Crystal record: VZr2Se6 (P-31m)

This crystal was modelled from HfZr2S6 (P-31m; itself made from ZrS2 by substitution) by replacing Hf by V, then replacing S by Se.

Method
r2SCAN+D3(BJ): meta-GGA DFT (our DFT code), gave the structure
HSE06+D3(BJ): hybrid DFT (our DFT code), relaxed for itself
rVV10: plane-wave DFT (our DFT code), relaxed for itself

Computing times, on virtual CPUs of a shared AMD EPYC server
Method | k-points | One run
r2SCAN+D3(BJ) (our DFT code) | 6×6×6 | 81 s on 2 CPUs
rVV10 (our DFT code) | 6×6×6 | 78 s on 1 CPU
r2SCAN (our DFT code) | 6×6×6 | 86 s on 1 CPU
HSE12s (our DFT code) | 6×6×6 | 78 s on 16 CPUs
HSE06+D3(BJ) (our DFT code) | 6×6×6 | 66 s on 16 CPUs
HSE06+D3(BJ) (VASP) | 4×4×3 | not given
PBEsol+DMFT (w2dynamics) | 6×6×6 | not given
One run is the wall time to compute the 9-atom cell from scratch, at fixed geometry with those k-points, plus any analysis of its bands, orbitals and charges, which differs between methods. DMFT's k-points and times are for primitive cells, which can have fewer atoms, and one run covers its bands and all the iterations of its loop.

r2SCAN+D3(BJ) tends to overstate a metal's moments. HSE06+D3(BJ) (our DFT code): In tests on layered crystals, this functional made a layer's own lattice about 1% too small, and put the layers about 3% too close. HSE06+D3(BJ) tends to make a metal's bands too wide and its moments too large, so a GGA is often nearer to measurement. The density of states is a broadened average over interpolated bands, and can be 20% or more from the value at the Fermi level itself. Bulk VZr2Se6 was computed with parallel spins. At its relaxed geometry under rVV10, the lower of two antiparallel starts ends about 35 meV per magnetic atom higher, and no other order was tried. A review of the runs doubts the spin moment per atom, band gap, density of states and formation energy from HSE12s (our DFT code), as the run may have ended in a false, metastable or unconverged electronic or spin state.

Properties
Formation energy (eV/atom): r2SCAN+D3(BJ) gives −1.276, HSE06+D3(BJ) gives −1.266, rVV10 gives −1.041
Spin moment per atom (μB): r2SCAN+D3(BJ) gives 0.13, HSE06+D3(BJ) gives 0.15, rVV10 gives 0.13
Volume per atom (Å³): r2SCAN+D3(BJ) gives 23.78, HSE06+D3(BJ) gives 22.21, rVV10 gives 24.26
Bulk modulus (GPa): rVV10 gives 38
Density of states within 0.4 eV of E_F (states/eV per atom): r2SCAN+D3(BJ) gives 0.39, HSE06+D3(BJ) gives 0.26, rVV10 gives 0.49

It has no band gap in r2SCAN+D3(BJ), and the states at the Fermi level are mainly Se p and V d. It has none in HSE12s or HSE06+D3(BJ) either. Dynamical mean-field theory (PBEsol+DMFT in w2dynamics; U = 4.9 eV and J = 0.64 eV on V d; a static U of 3 eV on Se p) describes the paramagnet at 600 K. Such results depend on U and J, and some true Mott insulators stay metals. The paramagnet is a metal whose quasiparticles are damped, so its mass enhancement is rough. It has a mass enhancement of 2.1 and unscreened d moments of up to 1.3 μB.

Stability
At 0 K, r2SCAN+D3(BJ) finds no imaginary vibration at the zone centre.

Structure
Trigonal, P-31m (No. 162), with a = 6.370 Å, c = 6.092 Å
Se 6k (0, 0.3195, 0.255)
Zr 2c (1/3, 2/3, 0)
V 1a (0, 0, 0)